Relaxed structures: Ge3Si

In Ge3Si, every Si atom was replaced by C or Sn. Each began in the structure of Ge3Si, and the atoms and the lattice relaxed within its symmetry.

Ge3Si (P-3m1), relaxed in r2SCAN (our DFT code):
{"group": "P-3m1", "cell": {"a": 3.959, "c": 12.984}, "sites": [["Ge", "2c", 0, 0, 0.4058], ["Ge", "2d", "1/3", "2/3", 0.1508], ["Ge", "2d", "1/3", "2/3", 0.3412], ["Si", "2c", 0, 0, 0.0903]]}

Ge3Si (P-3m1), relaxed in PBEsol+SOC (VASP):
{"group": "P-3m1", "cell": {"a": 3.973, "c": 13.012}, "sites": [["Ge", "2c", 0, 0, 0.4056], ["Ge", "2d", "1/3", "2/3", 0.1501], ["Ge", "2d", "1/3", "2/3", 0.3408], ["Si", "2c", 0, 0, 0.09]]}

Ge3Si (P-3m1), relaxed in TPSS (VASP):
{"group": "P-3m1", "cell": {"a": 4.001, "c": 13.102}, "sites": [["Ge", "2c", 0, 0, 0.4055], ["Ge", "2d", "1/3", "2/3", 0.1497], ["Ge", "2d", "1/3", "2/3", 0.3406], ["Si", "2c", 0, 0, 0.0896]]}

Ge3C (P-3m1), relaxed in r2SCAN (our DFT code):
{"group": "P-3m1", "cell": {"a": 3.643, "c": 12.203}, "sites": [["C", "2c", 0, 0, 0.0629], ["Ge", "2c", 0, 0, 0.4013], ["Ge", "2d", "1/3", "2/3", 0.1175], ["Ge", "2d", "1/3", "2/3", 0.3184]]}

Ge3C (P-3m1), relaxed in TPSS (VASP):
{"group": "P-3m1", "cell": {"a": 3.684, "c": 12.371}, "sites": [["C", "2c", 0, 0, 0.0618], ["Ge", "2c", 0, 0, 0.4013], ["Ge", "2d", "1/3", "2/3", 0.1164], ["Ge", "2d", "1/3", "2/3", 0.3173]]}

Ge3Sn (P-3m1), relaxed in r2SCAN (our DFT code):
{"group": "P-3m1", "cell": {"a": 4.171, "c": 13.711}, "sites": [["Ge", "2c", 0, 0, 0.4103], ["Ge", "2d", "1/3", "2/3", 0.174], ["Ge", "2d", "1/3", "2/3", 0.3545], ["Sn", "2c", 0, 0, 0.1029]]}

Ge3Sn (P-3m1), relaxed in PBEsol+SOC (VASP):
{"group": "P-3m1", "cell": {"a": 4.179, "c": 13.72}, "sites": [["Ge", "2c", 0, 0, 0.41], ["Ge", "2d", "1/3", "2/3", 0.1736], ["Ge", "2d", "1/3", "2/3", 0.3548], ["Sn", "2c", 0, 0, 0.1026]]}

Ge3Sn (P-3m1), relaxed in TPSS (VASP):
{"group": "P-3m1", "cell": {"a": 4.218, "c": 13.836}, "sites": [["Ge", "2c", 0, 0, 0.41], ["Ge", "2d", "1/3", "2/3", 0.1732], ["Ge", "2d", "1/3", "2/3", 0.3545], ["Sn", "2c", 0, 0, 0.1027]]}
